Relaxed structures: Ta3Ru4Al

Films of Ta3Ru4Al with (11-20) faces were cut to different thicknesses. Each has the bulk's composition, and bare surfaces. Indices refer to the conventional cell of the ordered crystal (R-3m). On the cubic axes of the simpler crystal in which Al and Ta aren't told apart, (11-20) is of the type {110}. The in-plane lattice was held at the bulk's, and all atoms relaxed.

The (11-20) surface of Ta3Ru4Al (R-3m), 4.4 Å film, relaxed in r2SCAN:
16
Lattice="7.6831 0.0045 0 -2.5041 7.1659 0 0 0 15.1835" pbc="T T F"
Al 3.842 0.002 6.457
Ta -1.252 3.583 6.48
Ru 6.415 0.901 6.648
Ta 1.399 1.785 6.573
Ru 3.931 2.686 6.578
Ru 1.248 4.484 6.578
Ta 3.78 5.386 6.573
Ru -1.236 6.27 6.648
Ru 0.016 2.687 8.535
Ru 5.163 4.484 8.535
Ru 2.5 0.901 8.605
Ta 5.032 1.803 8.61
Ta 0.147 5.368 8.61
Ru 2.679 6.269 8.605
Ta 0 0 8.704
Al 2.59 3.585 8.726

The (11-20) surface of Ta3Ru4Al (R-3m), 4.4 Å film, relaxed in PBEsol:
16
Lattice="7.6465 0.0019 0 -2.4945 7.1386 0 0 0 15.1835" pbc="T T F"
Al 3.823 0.001 6.443
Ta -1.247 3.569 6.487
Ru 6.385 0.897 6.648
Ta 1.392 1.777 6.577
Ru 3.909 2.675 6.584
Ru 1.243 4.466 6.584
Ta 3.76 5.364 6.577
Ru -1.233 6.244 6.648
Ru 0.015 2.675 8.535
Ru 5.137 4.466 8.535
Ru 2.49 0.897 8.6
Ta 5.008 1.794 8.606
Ta 0.144 5.346 8.606
Ru 2.662 6.244 8.6
Ta 0 0 8.696
Al 2.576 3.57 8.74

The (11-20) surface of Ta3Ru4Al (R-3m), 6.6 Å film, relaxed in r2SCAN:
24
Lattice="7.6831 0.0045 0 -2.5041 7.1659 0 0 0 17.3669" pbc="T T F"
Al 3.842 0.002 6.389
Ta -1.252 3.583 6.432
Ta 1.384 1.803 6.476
Ta 3.796 5.367 6.476
Ru 6.458 0.966 6.622
Ru 3.929 2.753 6.622
Ru 1.25 4.417 6.622
Ru -1.279 6.205 6.622
Ta 0 0 8.683
Ru 2.532 0.931 8.683
Ta 5.079 1.757 8.683
Ru 0.025 2.692 8.683
Al 2.59 3.585 8.683
Ru 5.154 4.478 8.683
Ta 0.1 5.414 8.683
Ru 2.648 6.239 8.683
Ru 6.458 0.966 10.745
Ru 3.929 2.753 10.745
Ru 1.25 4.417 10.745
Ru -1.279 6.205 10.745
Ta 1.384 1.803 10.891
Ta -1.252 3.583 10.935
Ta 3.796 5.367 10.891
Al 3.842 0.002 10.978

The (11-20) surface of Ta3Ru4Al (R-3m), 6.6 Å film, relaxed in PBEsol:
24
Lattice="7.6465 0.0019 0 -2.4945 7.1386 0 0 0 17.3669" pbc="T T F"
Al 3.823 0.001 6.389
Ta -1.247 3.569 6.447
Ta 1.376 1.791 6.485
Ta 3.776 5.35 6.485
Ru 6.425 0.955 6.628
Ru 3.906 2.739 6.629
Ru 1.246 4.402 6.629
Ru -1.273 6.185 6.628
Ta 0 0 8.683
Ru 2.523 0.927 8.683
Ta 5.056 1.747 8.683
Ru 0.025 2.681 8.683
Al 2.576 3.57 8.683
Ru 5.127 4.459 8.683
Ta 0.096 5.393 8.683
Ru 2.629 6.213 8.683
Ru 6.425 0.955 10.739
Ru 3.906 2.739 10.738
Ru 1.246 4.402 10.738
Ru -1.273 6.185 10.739
Ta 1.376 1.791 10.882
Ta -1.247 3.569 10.92
Ta 3.776 5.35 10.882
Al 3.823 0.001 10.978

The (11-20) surface of Ta3Ru4Al (R-3m), 8.7 Å film, relaxed in r2SCAN:
32
Lattice="7.6831 0.0045 0 -2.5041 7.1659 0 0 0 19.5503" pbc="T T F"
Al 3.842 0.002 6.384
Ta -1.252 3.583 6.38
Ta 1.394 1.809 6.457
Ta 3.785 5.361 6.457
Ru 6.463 0.953 6.616
Ru 3.921 2.743 6.631
Ru 1.258 4.427 6.631
Ru -1.284 6.218 6.616
Ta 0 0 8.623
Ta 5.075 1.764 8.625
Ta 0.104 5.406 8.625
Ru 2.537 0.908 8.688
Ru 0.006 2.686 8.661
Al 2.59 3.585 8.667
Ru 5.173 4.484 8.661
Ru 2.642 6.263 8.688
Al 3.842 0.002 10.884
Ru 6.425 0.901 10.889
Ta 1.356 1.823 10.925
Ru 3.894 2.68 10.863
Ta -1.252 3.583 10.927
Ru 1.285 4.49 10.863
Ta 3.823 5.347 10.925
Ru -1.246 6.269 10.889
Ru 2.51 0.845 12.919
Ru -0.032 2.635 12.934
Ru 5.211 4.536 12.934
Ru 2.669 6.326 12.919
Ta 5.037 1.778 13.094
Ta 0.142 5.392 13.094
Ta 0 0 13.171
Al 2.59 3.585 13.166

The (11-20) surface of Ta3Ru4Al (R-3m), 8.7 Å film, relaxed in PBEsol:
32
Lattice="7.6465 0.0019 0 -2.4945 7.1386 0 0 0 19.5503" pbc="T T F"
Al 3.823 0.001 6.385
Ta -1.247 3.569 6.399
Ta 1.387 1.798 6.476
Ta 3.765 5.343 6.476
Ru 6.43 0.944 6.627
Ru 3.9 2.728 6.643
Ru 1.252 4.413 6.643
Ru -1.278 6.197 6.627
Ta 0 0 8.634
Ta 5.053 1.756 8.633
Ta 0.099 5.384 8.633
Ru 2.526 0.905 8.69
Ru 0.005 2.676 8.662
Al 2.576 3.57 8.676
Ru 5.147 4.464 8.662
Ru 2.626 6.236 8.69
Al 3.823 0.001 10.874
Ru 6.394 0.895 10.889
Ta 1.346 1.815 10.917
Ru 3.873 2.667 10.86
Ta -1.247 3.569 10.917
Ru 1.279 4.474 10.86
Ta 3.806 5.325 10.917
Ru -1.242 6.245 10.889
Ru 2.499 0.844 12.908
Ru -0.031 2.628 12.924
Ru 5.183 4.513 12.924
Ru 2.653 6.297 12.908
Ta 5.012 1.774 13.074
Ta 0.14 5.367 13.074
Ta 0 0 13.151
Al 2.576 3.57 13.165

The (11-20) surface of Ta3Ru4Al (R-3m), 10.9 Å film, relaxed in r2SCAN:
40
Lattice="7.6831 0.0045 0 -2.5041 7.1659 0 0 0 21.7338" pbc="T T F"
Al 3.842 0.002 6.338
Ta 1.401 1.81 6.428
Ta -1.252 3.583 6.353
Ta 3.778 5.36 6.428
Ru 6.452 0.947 6.609
Ru 3.909 2.742 6.625
Ru 1.27 4.429 6.625
Ru -1.273 6.223 6.609
Ta 0 0 8.579
Ta 5.077 1.759 8.606
Ta 0.103 5.412 8.606
Ru 2.542 0.922 8.698
Ru 0.01 2.694 8.665
Al 2.59 3.585 8.663
Ru 5.169 4.477 8.665
Ru 2.637 6.248 8.698
Al 3.842 0.002 10.867
Ru 6.438 0.908 10.867
Ta 1.357 1.816 10.867
Ru 3.893 2.703 10.867
Ta -1.252 3.583 10.867
Ru 1.286 4.467 10.867
Ta 3.822 5.355 10.867
Ru -1.259 6.263 10.867
Ru 2.542 0.922 13.036
Ru 2.637 6.248 13.036
Ta 5.077 1.759 13.128
Ru 0.01 2.694 13.069
Al 2.59 3.585 13.07
Ru 5.169 4.477 13.069
Ta 0.103 5.412 13.128
Ta 0 0 13.154
Ru 6.452 0.947 15.125
Ru 3.909 2.742 15.108
Ru 1.27 4.429 15.108
Ru -1.273 6.223 15.125
Ta 1.401 1.81 15.306
Ta 3.778 5.36 15.306
Al 3.842 0.002 15.395
Ta -1.252 3.583 15.38

The (11-20) surface of Ta3Ru4Al (R-3m), 10.9 Å film, relaxed in PBEsol:
40
Lattice="7.6465 0.0019 0 -2.4945 7.1386 0 0 0 21.7338" pbc="T T F"
Al 3.823 0.001 6.358
Ta -1.247 3.569 6.393
Ta 1.392 1.797 6.462
Ta 3.76 5.344 6.462
Ru 6.413 0.936 6.622
Ru 3.888 2.725 6.639
Ru 1.264 4.415 6.639
Ru -1.261 6.204 6.622
Ta 0 0 8.6
Ta 5.054 1.752 8.625
Ta 0.098 5.388 8.625
Ru 2.536 0.916 8.703
Ru 0.013 2.681 8.663
Al 2.576 3.57 8.678
Ru 5.139 4.459 8.663
Ru 2.616 6.224 8.703
Al 3.823 0.001 10.867
Ru 6.402 0.897 10.867
Ta 1.339 1.809 10.867
Ru 3.867 2.687 10.867
Ta -1.247 3.569 10.867
Ru 1.285 4.454 10.867
Ta 3.813 5.331 10.867
Ru -1.25 6.243 10.867
Ru 2.536 0.916 13.031
Ru 2.616 6.224 13.031
Ta 0 0 13.134
Ta 5.054 1.752 13.109
Ru 0.013 2.681 13.071
Al 2.576 3.57 13.056
Ru 5.139 4.459 13.071
Ta 0.098 5.388 13.109
Ru 6.413 0.936 15.112
Ru 3.888 2.725 15.094
Ru 1.264 4.415 15.094
Ru -1.261 6.204 15.112
Ta 1.392 1.797 15.272
Ta -1.247 3.569 15.341
Ta 3.76 5.344 15.272
Al 3.823 0.001 15.376
